Relaxed structures: Sn3GeSi2N8

Biaxial strain was applied to Sn3GeSi2N8 in the (001) plane. Positive strain is tensile. Indices refer to the conventional cell of the ordered crystal (Pm). The atoms and the rest of the lattice relaxed, so that the only stress is the imposed one.

Sn3GeSi2N8 (Pm), -0.75% biaxial strain in the (001) plane, relaxed in PBE (VASP):
{"group": "Pm", "cell": {"a": 8.271, "b": 3.183, "c": 8.4, "beta": 118.52}, "sites": [["Ge", "1a", 0.8452, 0, 0.2396], ["N", "1a", 0.0567, 0, 0.7179], ["N", "1a", 0.2873, 0, 0.3486], ["N", "1a", 0.6772, 0, 0.3239], ["N", "1a", 0.7034, 0, 0.9919], ["N", "1b", 0.3041, 0.5, 0.6505], ["N", "1b", 0.3276, 0.5, 0.9952], ["N", "1b", 0.6615, 0.5, 0.6452], ["N", "1b", 0.9857, 0.5, 0.3091], ["Si", "1b", 0.1729, 0.5, 0.762], ["Si", "1b", 0.2277, 0.5, 0.4158], ["Sn", "1a", 0.3977, 0, 0.1674], ["Sn", "1a", 0.7738, 0, 0.5956], ["Sn", "1b", 0.5794, 0.5, 0.8373]]}

Sn3GeSi2N8 (Pm), -1.5% biaxial strain in the (001) plane, relaxed in PBE (VASP):
{"group": "Pm", "cell": {"a": 8.208, "b": 3.159, "c": 8.41, "beta": 118.06}, "sites": [["Ge", "1a", 0.8467, 0, 0.2389], ["N", "1a", 0.0542, 0, 0.7202], ["N", "1a", 0.2898, 0, 0.3503], ["N", "1a", 0.6766, 0, 0.3223], ["N", "1a", 0.7088, 0, 0.9922], ["N", "1b", 0.3037, 0.5, 0.6513], ["N", "1b", 0.3289, 0.5, 0.994], ["N", "1b", 0.6553, 0.5, 0.6414], ["N", "1b", 0.9877, 0.5, 0.3109], ["Si", "1b", 0.1712, 0.5, 0.7627], ["Si", "1b", 0.2304, 0.5, 0.4184], ["Sn", "1a", 0.3973, 0, 0.1668], ["Sn", "1a", 0.7703, 0, 0.5921], ["Sn", "1b", 0.5791, 0.5, 0.8386]]}

Sn3GeSi2N8 (Pm), -2.25% biaxial strain in the (001) plane, relaxed in PBE (VASP):
{"group": "Pm", "cell": {"a": 8.146, "b": 3.135, "c": 8.422, "beta": 117.61}, "sites": [["Ge", "1a", 0.8482, 0, 0.2381], ["N", "1a", 0.0516, 0, 0.7222], ["N", "1a", 0.2923, 0, 0.3519], ["N", "1a", 0.6759, 0, 0.3206], ["N", "1a", 0.7138, 0, 0.9924], ["N", "1b", 0.3033, 0.5, 0.6522], ["N", "1b", 0.3299, 0.5, 0.9927], ["N", "1b", 0.6498, 0.5, 0.6382], ["N", "1b", 0.9897, 0.5, 0.3127], ["Si", "1b", 0.1696, 0.5, 0.7634], ["Si", "1b", 0.2332, 0.5, 0.421], ["Sn", "1a", 0.3967, 0, 0.166], ["Sn", "1a", 0.767, 0, 0.5887], ["Sn", "1b", 0.579, 0.5, 0.8398]]}

Sn3GeSi2N8 (Pm), -2.25% biaxial strain in the (001) plane, other dimensions held, relaxed in PBE (VASP):
{"group": "Pm", "cell": {"a": 8.146, "b": 3.135, "c": 8.347, "beta": 118.45}, "sites": [["Ge", "1a", 0.8491, 0, 0.2418], ["N", "1a", 0.0518, 0, 0.7211], ["N", "1a", 0.2888, 0, 0.3477], ["N", "1a", 0.6767, 0, 0.3223], ["N", "1a", 0.719, 0, 0.9928], ["N", "1b", 0.3031, 0.5, 0.6512], ["N", "1b", 0.3335, 0.5, 0.9923], ["N", "1b", 0.6449, 0.5, 0.6359], ["N", "1b", 0.9893, 0.5, 0.3151], ["Si", "1b", 0.1691, 0.5, 0.7607], ["Si", "1b", 0.2328, 0.5, 0.4185], ["Sn", "1a", 0.3966, 0, 0.1659], ["Sn", "1a", 0.7664, 0, 0.5928], ["Sn", "1b", 0.579, 0.5, 0.842]]}
